Computed properties of AlZr2Ti (P4/mmm)

This crystal was derived from MgZr2Ti (P4/mmm) by replacing Mg by Al.

Our DFT code relaxed the cell in r2SCAN, with our DFT code's soft PAW datasets, plane waves to 500 eV, Gaussian smearing of 0.1 eV. A copy was also relaxed with PBEsol (our DFT code).

Computing times, on virtual CPUs of a shared AMD EPYC server
Method | k-points | One run
r2SCAN (our DFT code) | 13×13×4 | 31 s on 1 CPU
PBEsol (our DFT code) | 13×13×4 | 14 s on 1 CPU
TPSS (VASP) | 13×13×4 | not given
OFR2 (VASP) | 13×13×4 | not given
HSE06 (our DFT code) | 11×11×3 | 38 s on 2 CPUs
N12-SX (VASP) | 10×10×4 | not given
PBEsol+DMFT (w2dynamics) | 16×16×6 | not given
One run is the wall time to compute the 4-atom cell from scratch, at fixed geometry with those k-points, plus any analysis of its bands, orbitals and charges, which differs between methods. N12-SX (VASP) takes its exact exchange from every second k-point along each axis. DMFT's k-points and times are for primitive cells, which can have fewer atoms, and one run covers its bands and all the iterations of its loop.

The plasma energy is the unscreened one, from the bands' slopes on the Fermi surface, which was sampled on a fine grid of its own, and not on the k-mesh. It is not the plasmon's energy, which is shifted by transitions between bands. Among metals that have been measured, Drude fits to optical data mostly come within 10% of such values for simple and noble metals. They are up to about 40% lower for transition metals and their compounds, and lower still for strongly correlated ones. The mean over directions is a root mean square. The resistivity is only the part that phonons cause in a perfect, ordered crystal, by the Boltzmann equation with harmonic phonons and no thermal expansion. In tests, half of 74 compounds measured 1.1 to 2 times r2SCAN's value, or 1.2 to 2.1 times PBEsol's, in part from their defects. A quarter measured more, carbides often several times as much, and a few about a third less than was computed. With a mean free path under about 3 nm a real metal's resistivity begins to saturate. That is left out, and may be why PBEsol puts titanium's and vanadium's about 25% high. Vanadium's is 60% high in r2SCAN, which makes its coupling too strong. The mean over directions is the inverse of the mean conductivity, and is near a polycrystal's value.

The crystal is tetragonal (P4/mmm). Its primitive cell in POSCAR format:
AlZr2Ti
1.0
3.0768 0 0
0 3.0768 0
0 0 8.4194
Al Ti Zr
1 1 2
Direct
0 0 0
0 0 0.5
0.5 0.5 0.2458
0.5 0.5 0.7542

Property | r2SCAN | PBEsol
Formation energy (eV/atom) | −0.205 | −0.195
Volume per atom (Å³) | 19.93 | 19.30
Resistivity from phonons at 300 K (mean over directions), in μΩ cm | 54.8 | 51.5
Drude plasma energy (mean over directions), in eV | 4.68 | 4.82

It has no band gap in r2SCAN, and the states at the Fermi level are mainly Zr d and Ti d. It has none in HSE06 or N12-SX either. Dynamical mean-field theory (PBEsol+DMFT in w2dynamics; U = 3.7 eV and J = 0.57 eV on Ti d) describes the paramagnet at 600 K. Such results depend on U and J. The paramagnet is a Fermi liquid. It has a mass enhancement of 1.1 and no large unscreened d moment.

A sample of this composition has been made, with a cell that fits Fm-3m (quoted by Reddy et al., 2014).

At 0 K, r2SCAN finds no imaginary vibration in a supercell of 128 atoms.